Relaxed structures: Y3NbO7

Biaxial strain was applied to Y3NbO7 in the (001) plane. Positive strain is tensile. The atoms and the rest of the lattice relaxed, so that the only stress is the imposed one.

Y3NbO7 (Cmcm), unstable to distortion according to a learned potential, relaxed in HSE06:
{"group": "Cmcm", "cell": {"a": 10.509, "b": 7.299, "c": 7.449}, "sites": [["Nb", "4b", 0, 0.5, 0], ["O", "4c", 0, 0.423, 0.75], ["O", "8g", 0.1327, 0.0202, 0.75], ["O", "16h", 0.1289, 0.308, 0.0341], ["Y", "4a", 0, 0, 0], ["Y", "8g", 0.2299, 0.286, 0.75]]}

Y3NbO7 (Cmcm), unstable to distortion according to a learned potential, relaxed in r2SCAN+D3(BJ):
{"group": "Cmcm", "cell": {"a": 10.52, "b": 7.262, "c": 7.442}, "sites": [["Nb", "4b", 0, 0.5, 0], ["O", "4c", 0, 0.4172, 0.75], ["O", "8g", 0.1323, 0.0221, 0.75], ["O", "16h", 0.1294, 0.3073, 0.0369], ["Y", "4a", 0, 0, 0], ["Y", "8g", 0.2285, 0.29, 0.75]]}

Y3NbO7 (Cmcm), +0.8% biaxial strain in the (001) plane, relaxed in HSE06:
{"group": "Cmcm", "cell": {"a": 10.593, "b": 7.357, "c": 7.412}, "sites": [["Nb", "4b", 0, 0.5, 0], ["O", "4c", 0, 0.4226, 0.75], ["O", "8g", 0.1329, 0.0199, 0.75], ["O", "16h", 0.1287, 0.3093, 0.0342], ["Y", "4a", 0, 0, 0], ["Y", "8g", 0.2307, 0.2848, 0.75]]}

Y3NbO7 (Cmcm), +0.8% biaxial strain in the (001) plane, relaxed in PBEsol:
{"group": "Cmcm", "cell": {"a": 10.569, "b": 7.293, "c": 7.388}, "sites": [["Nb", "4b", 0, 0.5, 0], ["O", "4c", 0, 0.4159, 0.25], ["O", "8g", 0.1324, 0.0219, 0.25], ["O", "16h", 0.1294, 0.3079, 0.5373], ["Y", "4a", 0, 0, 0], ["Y", "8g", 0.2285, 0.2891, 0.25]]}

Y3NbO7 (Cmcm), +0.8% biaxial strain in the (001) plane, relaxed in r2SCAN:
{"group": "Cmcm", "cell": {"a": 10.627, "b": 7.355, "c": 7.426}, "sites": [["Nb", "4b", 0, 0.5, 0], ["O", "4c", 0, 0.4186, 0.75], ["O", "8g", 0.1328, 0.0212, 0.75], ["O", "16h", 0.129, 0.3088, 0.0362], ["Y", "4a", 0, 0, 0], ["Y", "8g", 0.2296, 0.2873, 0.75]]}

Y3NbO7 (Cmcm), +1.6% biaxial strain in the (001) plane, relaxed in HSE06:
{"group": "Cmcm", "cell": {"a": 10.677, "b": 7.416, "c": 7.379}, "sites": [["Nb", "4b", 0, 0.5, 0], ["O", "4c", 0, 0.4225, 0.75], ["O", "8g", 0.1331, 0.0196, 0.75], ["O", "16h", 0.1286, 0.3106, 0.0343], ["Y", "4a", 0, 0, 0], ["Y", "8g", 0.2315, 0.2834, 0.75]]}

Y3NbO7 (Cmcm), +1.6% biaxial strain in the (001) plane, relaxed in PBEsol:
{"group": "Cmcm", "cell": {"a": 10.653, "b": 7.351, "c": 7.351}, "sites": [["Nb", "4b", 0, 0.5, 0], ["O", "4c", 0, 0.4152, 0.25], ["O", "8g", 0.1326, 0.0216, 0.25], ["O", "16h", 0.1293, 0.3094, 0.5375], ["Y", "4a", 0, 0, 0], ["Y", "8g", 0.2292, 0.2879, 0.25]]}

Y3NbO7 (Cmcm), +1.6% biaxial strain in the (001) plane, relaxed in r2SCAN:
{"group": "Cmcm", "cell": {"a": 10.711, "b": 7.413, "c": 7.39}, "sites": [["Nb", "4b", 0, 0.5, 0], ["O", "4c", 0, 0.4181, 0.75], ["O", "8g", 0.133, 0.0209, 0.75], ["O", "16h", 0.1289, 0.3102, 0.0363], ["Y", "4a", 0, 0, 0], ["Y", "8g", 0.2303, 0.286, 0.75]]}

Y3NbO7 (Cmcm), +2.4% biaxial strain in the (001) plane, relaxed in HSE06:
{"group": "Cmcm", "cell": {"a": 10.761, "b": 7.474, "c": 7.347}, "sites": [["Nb", "4b", 0, 0.5, 0], ["O", "4c", 0, 0.4226, 0.75], ["O", "8g", 0.1332, 0.0193, 0.75], ["O", "16h", 0.1284, 0.3119, 0.0341], ["Y", "4a", 0, 0, 0], ["Y", "8g", 0.2323, 0.2819, 0.75]]}

Y3NbO7 (Cmcm), +2.4% biaxial strain in the (001) plane, relaxed in PBEsol:
{"group": "Cmcm", "cell": {"a": 10.737, "b": 7.409, "c": 7.317}, "sites": [["Nb", "4b", 0, 0.5, 0], ["O", "4c", 0, 0.4146, 0.25], ["O", "8g", 0.1328, 0.0213, 0.25], ["O", "16h", 0.1291, 0.3108, 0.5376], ["Y", "4a", 0, 0, 0], ["Y", "8g", 0.2299, 0.2866, 0.25]]}

Y3NbO7 (Cmcm), +2.4% biaxial strain in the (001) plane, relaxed in r2SCAN:
{"group": "Cmcm", "cell": {"a": 10.795, "b": 7.472, "c": 7.358}, "sites": [["Nb", "4b", 0, 0.5, 0], ["O", "4c", 0, 0.4179, 0.75], ["O", "8g", 0.1331, 0.0206, 0.75], ["O", "16h", 0.1287, 0.3115, 0.0363], ["Y", "4a", 0, 0, 0], ["Y", "8g", 0.2311, 0.2846, 0.75]]}

Y3NbO7 (Cmcm), +2.4% biaxial strain in the (001) plane, relaxed in r2SCAN+D3(BJ):
{"group": "Cmcm", "cell": {"a": 10.772, "b": 7.437, "c": 7.336}, "sites": [["Nb", "4b", 0, 0.5, 0], ["O", "4c", 0, 0.4155, 0.75], ["O", "8g", 0.133, 0.0213, 0.75], ["O", "16h", 0.1288, 0.3113, 0.0373], ["Y", "4a", 0, 0, 0], ["Y", "8g", 0.2304, 0.2863, 0.75]]}

Y3NbO7 (Cmcm), +2.4% biaxial strain in the (001) plane, other dimensions held, relaxed in HSE06:
{"group": "Cmcm", "cell": {"a": 10.761, "b": 7.474, "c": 7.449}, "sites": [["Nb", "4b", 0, 0.5, 0], ["O", "4c", 0, 0.43, 0.75], ["O", "8g", 0.1333, 0.0181, 0.75], ["O", "16h", 0.1281, 0.3105, 0.0311], ["Y", "4a", 0, 0, 0], ["Y", "8g", 0.2334, 0.2796, 0.75]]}

Y3NbO7 (Cmcm), +2.4% biaxial strain in the (001) plane, other dimensions held, relaxed in PBEsol:
{"group": "Cmcm", "cell": {"a": 10.737, "b": 7.409, "c": 7.426}, "sites": [["Nb", "4b", 0, 0.5, 0], ["O", "4c", 0, 0.4221, 0.25], ["O", "8g", 0.1327, 0.0202, 0.25], ["O", "16h", 0.1289, 0.3092, 0.5346], ["Y", "4a", 0, 0, 0], ["Y", "8g", 0.2309, 0.2842, 0.25]]}

Y3NbO7 (Cmcm), +2.4% biaxial strain in the (001) plane, other dimensions held, relaxed in r2SCAN:
{"group": "Cmcm", "cell": {"a": 10.795, "b": 7.472, "c": 7.463}, "sites": [["Nb", "4b", 0, 0.5, 0], ["O", "4c", 0, 0.4251, 0.75], ["O", "8g", 0.1331, 0.0195, 0.75], ["O", "16h", 0.1284, 0.3101, 0.0334], ["Y", "4a", 0, 0, 0], ["Y", "8g", 0.2321, 0.2824, 0.75]]}
